AgNS2 (Imm2)

This crystal was derived from AgNO2 (Imm2) by replacing O by S.

Method
The geometry is from r2SCAN+D3(BJ) (VASP, 520 eV cutoff) under symmetry constraints. Values from optB88-vdW (VASP) follow a separate relaxation.

Computing times, on virtual CPUs of a shared server
Method | k-points | One run
r2SCAN+D3(BJ) (VASP) | 10×10×10 | not given
optB88-vdW (VASP) | 10×10×10 | not given
TPSS (Quantum ESPRESSO) | 10×10×10 | 17 min on 6 CPUs
One run is the wall time to compute the 4-atom cell from scratch, at fixed geometry with those k-points, plus any analysis of its bands, orbitals and charges, which differs between methods.

The cell's proportions changed by 72% as it relaxed. A machine-learned potential finds that this structure, once disturbed, distorts and gains at least 38 meV per atom. The density of states is a broadened average over interpolated bands, and can be 20% or more from the value at the Fermi level itself. The formation energy's elemental references include the S8 molecule. The Fermi velocity is from interpolated bands, which at times puts it 10 to 20% too low.

Structure
The crystal is orthorhombic (Imm2). Its primitive cell in JSON:
{"lattice_angstrom": [[-1.3972, 4.8643, 2.6069], [1.3972, -4.8643, 2.6069], [1.3972, 4.8643, -2.6069]], "species": ["N", "S", "S", "Ag"], "fractional": [[0.3665, 0.3665, 0.0], [0.6807, 0.5384, 0.1423], [0.3961, 0.5384, 0.8577], [0.9567, 0.9567, 0.0]]}

Stability
In r2SCAN+D3(BJ) it is unstable against its elements.

Properties
Property | r2SCAN+D3(BJ) | optB88-vdW
Formation energy (eV/atom) | 0.436 | n/a
Volume per atom (Å³) | 17.72 | 18.48
Density of states at E_F (states/eV per atom) | 0.39 | 0.42
Mean Fermi velocity (10⁵ m/s) | 5.2 | 4.5

It has no band gap in r2SCAN+D3(BJ), and the states at the Fermi level are mainly S p and Ag d.